Relaxed structures: ZrGe5N8

In ZrGe5N8, every Zr atom was replaced by Sn or Hf. Each began in the structure of ZrGe5N8, and the atoms and the lattice relaxed within its symmetry.

SnGe5N8 (R-3m), relaxed in LDA (Quantum ESPRESSO):
{"group": "R-3m", "cell": {"a": 5.864, "c": 14.497}, "sites": [["Ge", "6c", 0, 0, 0.122], ["Ge", "9e", 0, 0.5, 0], ["N", "6c", 0, 0, 0.2568], ["N", "18h", 0.0124, 0.5062, 0.2575], ["Sn", "3b", 0, 0, 0.5]]}
